Relaxed structures: Cu2STe

One point defect at a time was put into Cu2STe: S vacancy; S-on-Cu antisite; S-on-Te antisite. The perfect cell has 32 atoms. Its lattice was held, and the atoms relaxed.

Cu2STe (I-42d), relaxed in PBEsol (GPAW):
{"group": "I-42d", "cell": {"a": 5.456, "c": 10.92}, "sites": [["Cu", "8d", 0.2014, 0.75, 0.625], ["S", "4b", 0, 0, 0.5], ["Te", "4a", 0, 0, 0]]}

A neutral S vacancy in Cu2STe (I-42d), 32-atom cell, relaxed in r2SCAN (VASP):
{"group": "I-4", "cell": {"a": 7.778, "c": 21.945}, "sites": [["Cu", "8g", 0.0106, 0.2245, 0.4377], ["Cu", "8g", 0.0239, 0.7157, 0.1857], ["Cu", "8g", 0.0257, 0.2275, 0.9405], ["Cu", "8g", 0.0331, 0.8281, 0.6644], ["S", "2a", 0, 0, 0], ["S", "2b", 0, 0, 0.5], ["S", "2c", 0, 0.5, 0.25], ["S", "8g", 0.2333, 0.7454, 0.1184], ["Te", "4e", 0, 0, 0.2415], ["Te", "4f", 0, 0.5, 0.5007], ["Te", "8g", 0.2368, 0.7486, 0.8755]]}

A neutral S vacancy in Cu2STe (I-42d), 32-atom cell, relaxed in PBEsol (GPAW):
{"group": "I-4", "cell": {"a": 7.716, "c": 21.84}, "sites": [["Cu", "8g", 0.0082, 0.221, 0.4355], ["Cu", "8g", 0.0238, 0.2307, 0.942], ["Cu", "8g", 0.0241, 0.7175, 0.1864], ["Cu", "8g", 0.034, 0.8367, 0.6606], ["S", "2a", 0, 0, 0], ["S", "2b", 0, 0, 0.5], ["S", "2c", 0, 0.5, 0.25], ["S", "8g", 0.2298, 0.7489, 0.1177], ["Te", "4e", 0, 0, 0.2424], ["Te", "4f", 0, 0.5, 0.0025], ["Te", "8g", 0.2327, 0.7497, 0.8745]]}

A neutral S-on-Cu antisite in Cu2STe (I-42d), 32-atom cell, relaxed in r2SCAN (VASP):
32
Lattice="5.4996 -5.4996 0 -5.4996 -5.4996 0 5.4996 0 -10.9723" pbc="T T T"
S 8.266 -8.218 -10.955
Te 0.08 -5.544 -10.969
Cu 1.754 -6.924 -9.657
Cu 4.036 -3.964 -9.661
Cu 3.937 -9.675 -9.592
Cu 7.207 -6.815 -9.608
S 3.243 -5.713 -8.63
Te 5.526 -8.19 -8.236
S 8.223 -5.438 -8.212
Te 5.569 -2.596 -8.195
Cu 4.067 -1.061 -6.873
Cu 4.155 -6.56 -6.82
Cu 6.861 -4.341 -6.847
S 1.361 -4.154 -6.847
Te 2.653 -8.096 -5.498
S 5.499 -5.438 -5.481
Te 2.696 -2.691 -5.458
S -0.52 -5.713 -5.064
Cu 4.285 -4.175 -4.102
Cu 1.015 -1.315 -4.085
Cu 0.968 -6.924 -4.036
Cu -1.314 -3.964 -4.033
S -0.036 -8.4 -2.69
Te -2.754 -5.574 -2.691
Te 2.643 -5.544 -2.724
S -0.044 -2.718 -2.738
Cu -1.389 -7.255 -1.361
Cu 4.111 -7.111 -1.361
Cu 1.309 -3.871 -1.399
Cu 1.414 -9.37 -1.323
Te -0.024 -5.574 -0.03
S 2.758 -2.901 -0.031

A neutral S-on-Cu antisite in Cu2STe (I-42d), 32-atom cell, relaxed in PBEsol (GPAW):
32
Lattice="5.4558 -5.4558 0 -5.4558 -5.4558 0 5.4558 0 -10.9199" pbc="T T T"
Cu 1.743 -6.845 -9.597
Cu 7.126 -6.781 -9.557
Cu 3.99 -3.913 -9.619
Cu 3.911 -9.603 -9.543
S 3.159 -5.6 -8.514
Te 5.471 -8.142 -8.193
S 8.141 -5.396 -8.183
Te 5.525 -2.578 -8.163
Cu 4.024 -1.064 -6.851
Cu 4.132 -6.519 -6.777
Cu 6.806 -4.293 -6.814
S 1.35 -4.194 -6.814
Te 2.632 -8.034 -5.465
S 5.471 -5.396 -5.445
Te 2.685 -2.687 -5.435
S -0.458 -5.6 -5.114
Cu 4.246 -4.147 -4.085
Cu 1.031 -1.325 -4.071
Cu 0.957 -6.845 -4.031
Cu -1.289 -3.913 -4.009
S -0.038 -8.318 -2.697
Te -2.713 -5.531 -2.699
Te 2.629 -5.504 -2.708
S -0.014 -2.7 -2.703
Cu -1.378 -7.193 -1.354
Cu 4.078 -7.062 -1.354
Cu 1.305 -3.866 -1.359
Cu 1.396 -9.321 -1.349
S 2.714 -8.156 -0.005
Te -5.384 -5.504 0
Te -0.042 -5.531 -0.009
S 2.739 -2.863 -0.011

A neutral S-on-Te antisite in Cu2STe (I-42d), 32-atom cell, relaxed in r2SCAN (VASP):
{"group": "I-4", "cell": {"a": 7.778, "c": 21.945}, "sites": [["Cu", "8g", 0.02, 0.2526, 0.6954], ["Cu", "8g", 0.0243, 0.7224, 0.9374], ["Cu", "8g", 0.0263, 0.2216, 0.1881], ["Cu", "8g", 0.0293, 0.727, 0.435], ["S", "2d", 0, 0.5, 0.75], ["S", "4e", 0, 0, 0.2524], ["S", "4f", 0, 0.5, 0.0021], ["S", "8g", 0.2427, 0.255, 0.6277], ["Te", "2a", 0, 0, 0], ["Te", "2b", 0, 0, 0.5], ["Te", "2c", 0, 0.5, 0.25], ["Te", "8g", 0.2489, 0.7506, 0.6261]]}

A neutral S-on-Te antisite in Cu2STe (I-42d), 32-atom cell, relaxed in PBEsol (GPAW):
{"group": "I-4", "cell": {"a": 7.716, "c": 21.84}, "sites": [["Cu", "8g", 0.0195, 0.2529, 0.6952], ["Cu", "8g", 0.0239, 0.7228, 0.9375], ["Cu", "8g", 0.0262, 0.2217, 0.1882], ["Cu", "8g", 0.0285, 0.7278, 0.435], ["S", "2d", 0, 0.5, 0.75], ["S", "4e", 0, 0, 0.2529], ["S", "4f", 0, 0.5, 0.0023], ["S", "8g", 0.242, 0.2547, 0.6277], ["Te", "2a", 0, 0, 0], ["Te", "2b", 0, 0, 0.5], ["Te", "2c", 0, 0.5, 0.25], ["Te", "8g", 0.2489, 0.7506, 0.6262]]}
